Relaxed structures: Ir2Rh9Pt

One point defect at a time was put into Ir2Rh9Pt: Rh vacancy (site 4 of 4); H interstitial. The perfect cell has 48 atoms. Its lattice was held, and the atoms relaxed.

A neutral Rh vacancy (site 4 of 4) in Ir2Rh9Pt (P4/mmm), 48-atom cell, relaxed in r2SCAN:
{"group": "Imm2", "cell": {"a": 7.631, "b": 7.631, "c": 22.947}, "sites": [["Ir", "4d", 0, 0.2488, 0.4151], ["Ir", "4d", 0, 0.2505, 0.0845], ["Ir", "4d", 0, 0.2508, 0.9159], ["Ir", "4d", 0, 0.251, 0.5832], ["Pt", "4d", 0, 0.2452, 0.2519], ["Pt", "4d", 0, 0.2509, 0.7502], ["Rh", "2a", 0, 0, 0.0002], ["Rh", "2a", 0, 0, 0.1662], ["Rh", "2a", 0, 0, 0.4988], ["Rh", "2a", 0, 0, 0.6651], ["Rh", "2a", 0, 0, 0.8347], ["Rh", "2b", 0, 0.5, 0.165], ["Rh", "2b", 0, 0.5, 0.3351], ["Rh", "2b", 0, 0.5, 0.4995], ["Rh", "2b", 0, 0.5, 0.665], ["Rh", "2b", 0, 0.5, 0.8352], ["Rh", "2b", 0, 0.5, 0.9996], ["Rh", "4c", 0.2451, 0, 0.4162], ["Rh", "4c", 0.248, 0, 0.2511], ["Rh", "4c", 0.2482, 0.5, 0.2498], ["Rh", "4c", 0.2492, 0, 0.9174], ["Rh", "4c", 0.2499, 0.5, 0.5832], ["Rh", "4c", 0.2499, 0.5, 0.0819], ["Rh", "8e", 0.2475, 0.2481, 0.3349], ["Rh", "8e", 0.2494, 0.2502, 0.9998], ["Rh", "8e", 0.2499, 0.2493, 0.6653]]}

A neutral Rh vacancy (site 4 of 4) in Ir2Rh9Pt (P4/mmm), 48-atom cell, relaxed in PBEsol:
{"group": "Imm2", "cell": {"a": 7.593, "b": 7.593, "c": 22.826}, "sites": [["Ir", "4d", 0, 0.2491, 0.5832], ["Ir", "4d", 0, 0.2493, 0.9159], ["Ir", "4d", 0, 0.2495, 0.0844], ["Ir", "4d", 0, 0.2514, 0.4151], ["Pt", "4d", 0, 0.2493, 0.7502], ["Pt", "4d", 0, 0.2548, 0.2518], ["Rh", "2a", 0, 0, 0.1652], ["Rh", "2a", 0, 0, 0.3349], ["Rh", "2a", 0, 0, 0.4994], ["Rh", "2a", 0, 0, 0.6652], ["Rh", "2a", 0, 0, 0.835], ["Rh", "2a", 0, 0, 0.9995], ["Rh", "2b", 0, 0.5, 0.0002], ["Rh", "2b", 0, 0.5, 0.1663], ["Rh", "2b", 0, 0.5, 0.4989], ["Rh", "2b", 0, 0.5, 0.6652], ["Rh", "2b", 0, 0.5, 0.8345], ["Rh", "4c", 0.2456, 0.5, 0.4162], ["Rh", "4c", 0.2483, 0, 0.2498], ["Rh", "4c", 0.2483, 0.5, 0.251], ["Rh", "4c", 0.2492, 0.5, 0.9173], ["Rh", "4c", 0.2498, 0, 0.5832], ["Rh", "4c", 0.2498, 0, 0.0821], ["Rh", "8e", 0.2477, 0.2518, 0.3347], ["Rh", "8e", 0.2495, 0.2499, 0.9998], ["Rh", "8e", 0.25, 0.2506, 0.6654]]}

A neutral H interstitial in Ir2Rh9Pt (P4/mmm), 48-atom cell, relaxed in r2SCAN:
{"group": "I4mm", "cell": {"a": 7.631, "c": 22.947}, "sites": [["H", "2a", 0, 0, 0.9209], ["Ir", "8c", 0.2491, 0.2491, 0.3335], ["Ir", "8c", 0.25, 0.25, 0.1659], ["Pt", "8c", 0.2491, 0.2491, 0.5002], ["Rh", "2a", 0, 0, 0.0021], ["Rh", "2a", 0, 0, 0.1674], ["Rh", "2a", 0, 0, 0.3322], ["Rh", "2a", 0, 0, 0.4999], ["Rh", "2a", 0, 0, 0.6673], ["Rh", "2a", 0, 0, 0.8313], ["Rh", "4b", 0, 0.5, 0.0002], ["Rh", "4b", 0, 0.5, 0.1674], ["Rh", "4b", 0, 0.5, 0.3321], ["Rh", "8d", 0, 0.2492, 0.4148], ["Rh", "8d", 0, 0.2498, 0.585], ["Rh", "8d", 0, 0.2499, 0.2498], ["Rh", "8d", 0, 0.2501, 0.7498], ["Rh", "8d", 0, 0.2506, 0.0851], ["Rh", "8d", 0, 0.2544, 0.9148]]}

A neutral H interstitial in Ir2Rh9Pt (P4/mmm), 48-atom cell, relaxed in PBEsol:
{"group": "I4mm", "cell": {"a": 7.593, "c": 22.826}, "sites": [["H", "2a", 0, 0, 0.9198], ["Ir", "8c", 0.2492, 0.2492, 0.3334], ["Ir", "8c", 0.25, 0.25, 0.666], ["Pt", "8c", 0.2492, 0.2492, 0.5002], ["Rh", "2a", 0, 0, 0.0021], ["Rh", "2a", 0, 0, 0.1673], ["Rh", "2a", 0, 0, 0.3324], ["Rh", "2a", 0, 0, 0.4999], ["Rh", "2a", 0, 0, 0.6672], ["Rh", "2a", 0, 0, 0.8313], ["Rh", "4b", 0, 0.5, 0.0002], ["Rh", "4b", 0, 0.5, 0.1673], ["Rh", "4b", 0, 0.5, 0.3322], ["Rh", "8d", 0, 0.2492, 0.415], ["Rh", "8d", 0, 0.2499, 0.5849], ["Rh", "8d", 0, 0.2499, 0.2498], ["Rh", "8d", 0, 0.2501, 0.7498], ["Rh", "8d", 0, 0.2505, 0.085], ["Rh", "8d", 0, 0.2546, 0.915]]}
